Computed properties of LaPt2Ga (R-3m)

The starting structure is a calculated one from the Alexandria database (agm002337407).

Our DFT code relaxed the cell in r2SCAN, with our DFT code's soft PAW datasets, plane waves to 500 eV, Gaussian smearing of 0.1 eV. A copy was also relaxed with PBEsol (our DFT code).

Computing times, on virtual CPUs of a shared AMD EPYC server
Method | k-points | One run
r2SCAN (our DFT code) | 10×10×10 | 32 s on 1 CPU
PBEsol (our DFT code) | 10×10×10 | 27 s on 1 CPU
r2SCAN+SOC (our DFT code) | 10×10×10 | 66 s on 1 CPU
HSE06 (our DFT code) | 8×8×8 | 37 s on 4 CPUs
One run is the wall time to compute the 4-atom cell from scratch, at fixed geometry with those k-points, plus any analysis of its bands, orbitals and charges, which differs between methods.

The plasma energy is the unscreened one, from the bands' slopes on the Fermi surface, which was sampled on a fine grid of its own, and not on the k-mesh. It is not the plasmon's energy, which is shifted by transitions between bands. Among metals that have been measured, Drude fits to optical data mostly come within 10% of such values for simple and noble metals. They are up to about 40% lower for transition metals and their compounds, and lower still for strongly correlated ones. The mean over directions is a root mean square. Spin-orbit coupling can matter with Pt: in tests on metals with 5d elements, it lowered the plasma energy by 5% typically and 17% at most. The resistivity is only the part that phonons cause in a perfect, ordered crystal, by the Boltzmann equation with harmonic phonons and no thermal expansion. In tests, half of 74 compounds measured 1.1 to 2 times r2SCAN's value, or 1.2 to 2.1 times PBEsol's, in part from their defects. A quarter measured more, carbides often several times as much, and a few about a third less than was computed. Spin-orbit coupling is left out, and can matter with Pt: in tests with Ta, W, Re, Ir and Pt, leaving it out put the resistivity 4 to 36% low. The mean over directions is the inverse of the mean conductivity, and is near a polycrystal's value.

Formation energy (eV/atom): r2SCAN gives −1.079, PBEsol gives −0.956
Volume per atom (Å³): r2SCAN gives 20.92, PBEsol gives 20.32
Resistivity from phonons at 300 K (mean over directions), in μΩ cm: r2SCAN gives 21.2, PBEsol gives 18.2
Drude plasma energy (mean over directions), in eV: r2SCAN gives 5.56, PBEsol gives 5.31

It has no band gap in r2SCAN. It has none in HSE06 either. VdW-DF2 in the program VASP disagrees on the volume per atom, giving 23.24 Å³.

At 0 K, r2SCAN finds no imaginary vibration in a supercell of 256 atoms.

The crystal is trigonal (R-3m). Its primitive cell in fractional coordinates:
a, b, c = 4.353, 4.353, 5.685 Å; α, β, γ = 112.51°, 90°, 60°
Ga 0.5 0 0.5
La 0 0 0
Pt 0.2094 0.5811 0.3717
Pt 0.7906 0.4189 0.6283